Ti5CN4 (P-6m2)

This crystal was built from Nb5CN4 (P-6m2; itself made from NbN by substitution) by replacing Nb by Ti.

Method
Structure relaxed by r2SCAN in our DFT code. Also run on that structure: the hybrid HSE06 (our DFT code). Relaxed separately: PBEsol (our DFT code) and the machine-learned potential MACE-MPA-0.

Computing times, on virtual CPUs of a shared AMD EPYC server
Method | k-points | One run
r2SCAN (our DFT code) | 13×13×2 | 2 min on 1 CPU
PBEsol (our DFT code) | 13×13×2 | 66 s on 1 CPU
TM (VASP) | 13×13×2 | not given
HSE06 (our DFT code) | 12×12×2 | 88 s on 6 CPUs
MACE-MPA-0 | n/a | under 1 s on 1 CPU
PBEsol+DMFT (w2dynamics) | 18×18×4 | not given
One run is the wall time to compute the 10-atom cell from scratch, at fixed geometry with those k-points, plus any analysis of its bands, orbitals and charges, which differs between methods. DMFT's k-points and times are for primitive cells, which can have fewer atoms, and one run covers its bands and all the iterations of its loop.

r2SCAN tends to overstate a metal's moments. The formation energy's elemental references include diamond-cubic C. HSE06 tends to make a metal's bands too wide and its moments too large, so a GGA is often nearer to measurement. The density of states is a broadened average over interpolated bands, and can be 20% or more from the value at the Fermi level itself. The spins were started parallel, and another order may lie lower.

Structure
Hexagonal, P-6m2 (No. 187), with a = 2.915 Å, c = 13.535 Å
C 1e (2/3, 1/3, 0)
N 2i (2/3, 1/3, 0.2021), 2i (2/3, 1/3, 0.4001)
Ti 2g (0, 0, 0.0993), 2g (0, 0, 0.2990), 1b (0, 0, 1/2)

Stability
At 0 K, PBEsol finds no imaginary vibration at the zone centre.

Properties
Formation energy (eV/atom): r2SCAN gives −1.340, PBEsol gives −1.293, MACE-MPA-0 gives −1.234
Spin moment per atom (μB): r2SCAN gives 0.16, HSE06 gives 0.25, PBEsol gives 0.04
Volume per atom (Å³): r2SCAN gives 9.96, PBEsol gives 9.72, MACE-MPA-0 gives 9.99
Bulk modulus (GPa): PBEsol gives 264, MACE-MPA-0 gives 282
Density of states at E_F (states/eV per atom): r2SCAN gives 0.37, HSE06 gives 0.24, PBEsol gives 0.85
Highest phonon at Γ (cm⁻¹): PBEsol gives 651, MACE-MPA-0 gives 572

It has no band gap in r2SCAN, and the states at the Fermi level are mainly Ti d. It has none in HSE06 either. Dynamical mean-field theory (PBEsol+DMFT in w2dynamics; U = 4.6 eV and J = 0.57 eV on Ti d; a static U of 6 eV on N p) describes the paramagnet at 600 K. Such results depend on U and J, and some true Mott insulators stay metals. The paramagnet is a Fermi liquid. It has a mass enhancement of 1.3 and no large unscreened d moment.

Experiment
A sample of this composition has been made, with a cell that fits Fm-3m (Kickinger, 2018).